Crystal record: Y4NbV3Si4 (I-42m)

Y4NbV3Si4 was modelled from ScNbSi (P4/nmm) by replacing 75% of the Nb by V in an ordered pattern, then replacing Sc by Y.

Method
We optimised the atoms and lattice with plane-wave r2SCAN in our DFT code, keeping the symmetry. We then ran PBEsol+SOC (VASP) on the result. For comparison we relaxed it with PBEsol (our DFT code) and the machine-learned potential SevenNet-l3i5.

Computing times, on virtual CPUs of a shared AMD EPYC server
Method | k-points | One run
r2SCAN (our DFT code) | 6×6×6 | 1.7 min on 2 CPUs
PBEsol (our DFT code) | 6×6×6 | 1.7 min on 1 CPU
PBEsol+SOC (VASP) | 6×6×6 | not given
r2SCAN (our DFT code, second run) | 6×6×6 | 2.5 min on 1 CPU
SevenNet-l3i5 | n/a | under 1 s on 1 CPU
PBEsol+DMFT (w2dynamics) | 6×6×6 | not given
One run is the wall time to compute the 12-atom cell from scratch, at fixed geometry with those k-points, plus any analysis of its bands, orbitals and charges, which differs between methods. DMFT's k-points and times are for primitive cells, which can have fewer atoms, and one run covers its bands and all the iterations of its loop.

r2SCAN tends to overstate a metal's moments. The density of states is a broadened average over interpolated bands, and can be 20% or more from the value at the Fermi level itself. The spins were started parallel, and another order may lie lower.

Structure
The crystal is tetragonal (I-42m). Its primitive cell in fractional coordinates:
a, b, c = 5.528, 5.528, 8.633 Å; α, β, γ = 108.67°, 108.67°, 90°
Si 0.1325 0.143 0.7755
Si 0.643 0.6325 0.7755
Si 0.357 0.857 0.2245
Si 0.8675 0.3675 0.2245
Y 0.9234 0.9266 0.35
Y 0.4266 0.4234 0.35
Y 0.5734 0.0734 0.65
Y 0.0766 0.5766 0.65
V 0 0 0
V 0.5 0.5 0
V 0 0.5 0
Nb 0.5 0 0

Stability
At 0 K, r2SCAN finds no imaginary vibration at the zone centre.

Properties
Property | Method and value
Formation energy (eV/atom) | PBEsol gives −0.623, SevenNet-l3i5 gives −0.600
Spin moment per atom (μB) | PBEsol gives 0.16, PBEsol+SOC gives 0.01
Volume per atom (Å³) | PBEsol gives 18.85, SevenNet-l3i5 gives 19.87
Bulk modulus (GPa) | PBEsol gives 105, SevenNet-l3i5 gives 84
Density of states within 0.4 eV of E_F (states/eV per atom) | PBEsol gives 0.81, PBEsol+SOC gives 0.91
Highest phonon at Γ (cm⁻¹) | PBEsol gives 361, SevenNet-l3i5 gives 340

In VASP, PBEsol converged to another spin state. Dynamical mean-field theory (PBEsol+DMFT in w2dynamics; U = 3 eV and J = 0.48 eV on Nb d; U = 4.9 eV and J = 0.64 eV on V d) describes the paramagnet at 600 K. Such results depend on U and J. The paramagnet is a Fermi liquid. It has a mass enhancement of 1.1 and no large unscreened d moment.